Relaxed structures: VNbCN

In VNbCN, every V atom was replaced by Al, Cr, Mo or Ta. Each began in the structure of VNbCN, and the atoms and the lattice relaxed within its symmetry.

AlNbCN (C2/m), relaxed in PBEsol (VASP):
{"group": "C2/m", "cell": {"a": 10.136, "b": 3.02, "c": 5.294, "beta": 98.97}, "sites": [["Al", "4i", 0.1268, 0, 0.8908], ["C", "4i", 0.2449, 0.5, 0.759], ["N", "2b", 0, 0.5, 0], ["N", "2c", 0, 0, 0.5], ["Nb", "4i", 0.1282, 0.5, 0.3889]]}

CrNbCN (C2/m), spin-polarized, relaxed in PBEsol (VASP):
{"group": "C2/m", "cell": {"a": 10.0, "b": 3.042, "c": 5.205, "beta": 100.65}, "sites": [["C", "4i", 0.244, 0.5, 0.7633], ["Cr", "4i", 0.1497, 0, 0.8783], ["N", "2b", 0, 0.5, 0], ["N", "2c", 0, 0, 0.5], ["Nb", "4i", 0.1229, 0.5, 0.3547]]}

MoNbCN (C2/m), relaxed in PBEsol (VASP):
{"group": "C2/m", "cell": {"a": 10.366, "b": 3.09, "c": 5.375, "beta": 101.65}, "sites": [["C", "4i", 0.2439, 0, 0.2478], ["Mo", "4i", 0.1449, 0, 0.8627], ["N", "2b", 0, 0.5, 0], ["N", "2c", 0, 0, 0.5], ["Nb", "4i", 0.1233, 0.5, 0.3696]]}

TaNbCN (C2/m), relaxed in r2SCAN (VASP):
{"group": "C2/m", "cell": {"a": 10.459, "b": 3.15, "c": 5.454, "beta": 100.14}, "sites": [["C", "4i", 0.2494, 0.5, 0.7575], ["N", "2b", 0, 0.5, 0], ["N", "2c", 0, 0, 0.5], ["Nb", "4i", 0.138, 0.5, 0.3807], ["Ta", "4i", 0.1329, 0, 0.8742]]}

TaNbCN (C2/m), relaxed in PBEsol (VASP):
{"group": "C2/m", "cell": {"a": 10.387, "b": 3.13, "c": 5.416, "beta": 100.11}, "sites": [["C", "4i", 0.2495, 0.5, 0.755], ["N", "2b", 0, 0.5, 0], ["N", "2c", 0, 0, 0.5], ["Nb", "4i", 0.1362, 0.5, 0.3795], ["Ta", "4i", 0.1322, 0, 0.8748]]}

AlNbCN (C2/m), held on the lattice of VNbCN, relaxed in r2SCAN (VASP):
{"group": "C2/m", "cell": {"a": 10.168, "b": 3.05, "c": 5.283, "beta": 100.41}, "sites": [["Al", "4i", 0.1274, 0, 0.8875], ["C", "4i", 0.2457, 0.5, 0.7606], ["N", "2b", 0, 0.5, 0], ["N", "2c", 0, 0, 0.5], ["Nb", "4i", 0.1278, 0.5, 0.3869]]}

AlNbCN (C2/m), held on the lattice of VNbCN, relaxed in PBEsol (VASP):
{"group": "C2/m", "cell": {"a": 10.087, "b": 3.028, "c": 5.242, "beta": 100.33}, "sites": [["Al", "4i", 0.1265, 0, 0.8856], ["C", "4i", 0.2459, 0.5, 0.7605], ["N", "2b", 0, 0.5, 0], ["N", "2c", 0, 0, 0.5], ["Nb", "4i", 0.1276, 0.5, 0.3859]]}
